Relaxed structures: K3ScV2O8

One point defect at a time was put into K3ScV2O8: O vacancy (2-fold site); V vacancy. The perfect cell has 42 atoms. Its lattice was held, and the atoms relaxed.

A neutral O vacancy (2-fold site) in K3ScV2O8 (P-3m1), 42-atom cell, spin-polarized, relaxed in r2SCAN:
{"group": "R3", "cell": {"a": 9.968, "c": 22.265}, "sites": [["K", "3a", 0, 0, 0.2269], ["K", "3a", 0, 0, 0.5616], ["K", "3a", 0, 0, 0.8946], ["K", "9b", 0.0014, 0.3595, 0.6672], ["K", "9b", 0.0018, 0.6671, 0.4396], ["O", "3a", 0, 0, 0.009], ["O", "3a", 0, 0, 0.3422], ["O", "9b", 0.0005, 0.17, 0.7748], ["O", "9b", 0.0017, 0.5047, 0.2217], ["O", "9b", 0.0017, 0.6627, 0.3244], ["O", "9b", 0.0048, 0.1646, 0.1108], ["O", "9b", 0.1618, 0.8282, 0.8896], ["O", "9b", 0.1647, 0.0051, 0.4441], ["O", "9b", 0.1648, 0.8298, 0.224], ["Sc", "9b", 0.0004, 0.3328, 0.8325], ["V", "3a", 0, 0, 0.0832], ["V", "3a", 0, 0, 0.4164], ["V", "3a", 0, 0, 0.7537], ["V", "9b", 0.0001, 0.6683, 0.5835]]}

A neutral O vacancy (2-fold site) in K3ScV2O8 (P-3m1), 42-atom cell, spin-polarized, relaxed in PBEsol:
{"group": "R3", "cell": {"a": 9.943, "c": 22.209}, "sites": [["K", "3a", 0, 0, 0.228], ["K", "3a", 0, 0, 0.5619], ["K", "3a", 0, 0, 0.8937], ["K", "9b", 0.0016, 0.6671, 0.1061], ["K", "9b", 0.0021, 0.3628, 0.3339], ["O", "3a", 0, 0, 0.0086], ["O", "3a", 0, 0, 0.6756], ["O", "9b", 0.0005, 0.169, 0.4414], ["O", "9b", 0.0015, 0.5042, 0.8881], ["O", "9b", 0.0046, 0.1652, 0.7776], ["O", "9b", 0.0051, 0.6717, 0.3245], ["O", "9b", 0.1623, 0.8288, 0.5559], ["O", "9b", 0.1653, 0.0049, 0.1107], ["O", "9b", 0.1654, 0.8303, 0.8906], ["Sc", "9b", 0.0002, 0.333, 0.8329], ["V", "3a", 0, 0, 0.0831], ["V", "3a", 0, 0, 0.4211], ["V", "3a", 0, 0, 0.7501], ["V", "9b", 0.0003, 0.6683, 0.25]]}

A neutral O vacancy (2-fold site) in K3ScV2O8 (P-3m1), 42-atom cell, spin-polarized, relaxed in r2SCAN+rVV10:
{"group": "R3", "cell": {"a": 9.918, "c": 22.068}, "sites": [["K", "3a", 0, 0, 0.2282], ["K", "3a", 0, 0, 0.5592], ["K", "3a", 0, 0, 0.8921], ["K", "9b", 0.0013, 0.3573, 0.3337], ["K", "9b", 0.0015, 0.6671, 0.1078], ["O", "3a", 0, 0, 0.0072], ["O", "3a", 0, 0, 0.6737], ["O", "9b", 0.0004, 0.1697, 0.4407], ["O", "9b", 0.0017, 0.5043, 0.8891], ["O", "9b", 0.0027, 0.6631, 0.9928], ["O", "9b", 0.0045, 0.1648, 0.7767], ["O", "9b", 0.1621, 0.8285, 0.5569], ["O", "9b", 0.1649, 0.0048, 0.1102], ["O", "9b", 0.1652, 0.8302, 0.8911], ["Sc", "9b", 0.0005, 0.3327, 0.4991], ["V", "3a", 0, 0, 0.0821], ["V", "3a", 0, 0, 0.418], ["V", "3a", 0, 0, 0.7485], ["V", "9b", 0, 0.6683, 0.2513]]}
